Crystal record: Li2CuP (Cmcm)

Li2CuP was derived from Na2CuP (Cmcm) by replacing Na by Li.

How was it computed?
Structure relaxed by PBEsol in the program VASP. Relaxed separately: the machine-learned potential PET-OMat-S.

Computing times, on virtual CPUs of a shared server
Method | k-points | One run
PBEsol (VASP) | 7×7×7 | 6.6 min on 1 CPU
PET-OMat-S | n/a | under 1 s on 1 CPU
One run is the wall time to compute the 8-atom cell from scratch, at fixed geometry with those k-points, plus any analysis of its bands, orbitals and charges, which differs between methods.

The formation energy's elemental references include orthorhombic P.

Where are the atoms?
The crystal is orthorhombic (Cmcm). Its primitive cell in POSCAR format:
Li2CuP
1.0
3.7162 0 3.1803
3.7162 0 -3.1803
0 4.8199 0
Li P Cu
4 2 2
Direct
0.9703 0.6767 0.25
0.0297 0.3233 0.75
0.3233 0.0297 0.25
0.6767 0.9703 0.75
0.2085 0.7915 0.75
0.7915 0.2085 0.25
0.5 0.5 0.5
0.5 0.5 0

What does the calculation predict?
Method | Formation energy (eV/atom) | Volume per atom (Å³) | Bulk modulus (GPa)
PBEsol | −0.532 | 14.24 | n/a
PET-OMat-S | −0.541 | 14.72 | 43

It has no band gap in PBEsol.

What is known of its stability?
At 0 K, PET-OMat-S finds no imaginary vibration in a supercell of 64 atoms.